Computed properties of Rh2Ni4In2BC (I4/mmm)

Rh2Ni4In2BC was modelled from IrNi2InB (P4/mmm) by replacing 50% of the B by C in an ordered pattern, then replacing Ir by Rh.

The geometry is from r2SCAN (500 eV cutoff) under symmetry constraints. Values from the hybrid HISS and the machine-learned potential SevenNet-l3i5 follow a separate relaxation.

Computing times, on virtual CPUs of a shared AMD EPYC server
Method | k-points | One run
r2SCAN | 8×8×8 | 69 s on 1 CPU
r2SCAN+rVV10 | 8×8×8 | 44 s on 1 CPU
HISS | 8×8×8 | 60 s on 12 CPUs
SevenNet-l3i5 | n/a | under 1 s on 1 CPU
PBEsol+DMFT (w2dynamics) | 8×8×8 | not given
One run is the wall time to compute the 10-atom cell from scratch, at fixed geometry with those k-points, plus any analysis of its bands, orbitals and charges, which differs between methods. DMFT's k-points and times are for primitive cells, which can have fewer atoms, and one run covers its bands and all the iterations of its loop.

The properties listed below are for a state with no moment on Ni. The formation energy's elemental references include diamond-cubic C. HISS tends to make a metal's bands too wide and its moments too large, so a GGA is often nearer to measurement. HISS is a doubly range-separated hybrid on PBE, with exact exchange only at middle range. The density of states is a broadened average over interpolated bands, and can be 20% or more from the value at the Fermi level itself.

The crystal is tetragonal (I4/mmm). Its primitive cell in JSON:
{"lattice_angstrom": [[-3.8962, 3.8962, 0.0], [-3.8962, -3.8962, 0.0], [3.8962, 0.0, 4.0582]], "species": ["C", "B", "Ni", "Ni", "Ni", "Ni", "In", "In", "Rh", "Rh"], "fractional": [[0.25, 0.25, 0.5], [0.75, 0.75, 0.5], [0.4937, 0.0063, 0.5], [0.0063, 0.4937, 0.5], [0.0063, 0.0063, 0.5], [0.4937, 0.4937, 0.5], [0.0, 0.5, 0.0], [0.5, 0.0, 0.0], [0.9992, 0.9992, 0.9985], [0.5008, 0.5008, 0.0015]]}

Formation energy (eV/atom): r2SCAN gives −0.188, SevenNet-l3i5 gives −0.196
Volume per atom (Å³): r2SCAN gives 12.32, HISS gives 12.04, SevenNet-l3i5 gives 12.68
Density of states at E_F (states/eV per atom): r2SCAN gives 0.66, HISS gives 0.39
Highest phonon at Γ (cm⁻¹): r2SCAN gives 747, SevenNet-l3i5 gives 683

It has no band gap in r2SCAN, and the states at the Fermi level are mainly Ni d and Rh d. It has none in HISS either. Dynamical mean-field theory (PBEsol+DMFT in w2dynamics; U = 8.5 eV and J = 0.93 eV on Ni d; U = 4.5 eV and J = 0.67 eV on Rh d) describes the paramagnet at 600 K. Such results depend on U and J. The paramagnet is a Fermi liquid. It has a mass enhancement of 1.2 and no large unscreened d moment.

At 0 K, r2SCAN finds a vibration that is very soft or unstable.